Relaxed structures: BaSBr

In BaSBr, every S atom was replaced by Se or Te. Each began in the structure of BaSBr, and the atoms and the lattice relaxed within its symmetry.

BaSBr (Immm), relaxed in PBEsol (GPAW):
{"group": "Immm", "cell": {"a": 4.46, "b": 6.17, "c": 14.933}, "sites": [["Ba", "4i", 0, 0, 0.3654], ["Br", "4j", 0, 0.5, 0.2925], ["S", "4g", 0, 0.328, 0]]}

BaSBr (Immm), relaxed in MS1 (VASP):
{"group": "Immm", "cell": {"a": 4.539, "b": 6.293, "c": 15.284}, "sites": [["Ba", "4i", 0, 0, 0.3661], ["Br", "4j", 0, 0.5, 0.2906], ["S", "4g", 0, 0.3311, 0]]}

BaSeBr (Immm), relaxed in PBEsol (GPAW):
{"group": "Immm", "cell": {"a": 4.587, "b": 6.081, "c": 15.264}, "sites": [["Ba", "4i", 0, 0, 0.3635], ["Br", "4j", 0, 0.5, 0.2872], ["Se", "4g", 0, 0.3023, 0]]}

BaSeBr (Immm), relaxed in MS1 (VASP):
{"group": "Immm", "cell": {"a": 4.67, "b": 6.244, "c": 15.601}, "sites": [["Ba", "4i", 0, 0, 0.3638], ["Br", "4j", 0, 0.5, 0.2859], ["Se", "4g", 0, 0.3068, 0]]}

BaTeBr (Immm), unstable to distortion according to a learned potential, relaxed in PBEsol (GPAW):
{"group": "Immm", "cell": {"a": 4.79, "b": 6.118, "c": 15.542}, "sites": [["Ba", "4i", 0, 0, 0.3579], ["Br", "4j", 0, 0.5, 0.2831], ["Te", "4g", 0, 0.271, 0]]}

BaTeBr (Immm), unstable to distortion according to a learned potential, relaxed in MS1 (VASP):
{"group": "Immm", "cell": {"a": 4.898, "b": 6.217, "c": 16.055}, "sites": [["Ba", "4i", 0, 0, 0.3589], ["Br", "4j", 0, 0.5, 0.2793], ["Te", "4g", 0, 0.2735, 0]]}

BaSeBr (Immm), held on the lattice of BaSBr, relaxed in HSE06 (VASP):
{"group": "Immm", "cell": {"a": 4.51, "b": 6.26, "c": 15.158}, "sites": [["Ba", "4i", 0, 0, 0.3615], ["Br", "4j", 0, 0.5, 0.2927], ["Se", "4g", 0, 0.3091, 0]]}

BaSeBr (Immm), held on the lattice of BaSBr, relaxed in PBEsol (GPAW):
{"group": "Immm", "cell": {"a": 4.46, "b": 6.17, "c": 14.933}, "sites": [["Ba", "4i", 0, 0, 0.3608], ["Br", "4j", 0, 0.5, 0.2948], ["Se", "4g", 0, 0.3051, 0]]}

BaSeBr (Immm), held on the lattice of BaSBr, relaxed in MS1 (VASP):
{"group": "Immm", "cell": {"a": 4.539, "b": 6.295, "c": 15.281}, "sites": [["Ba", "4i", 0, 0, 0.3618], ["Br", "4j", 0, 0.5, 0.2922], ["Se", "4g", 0, 0.3083, 0]]}
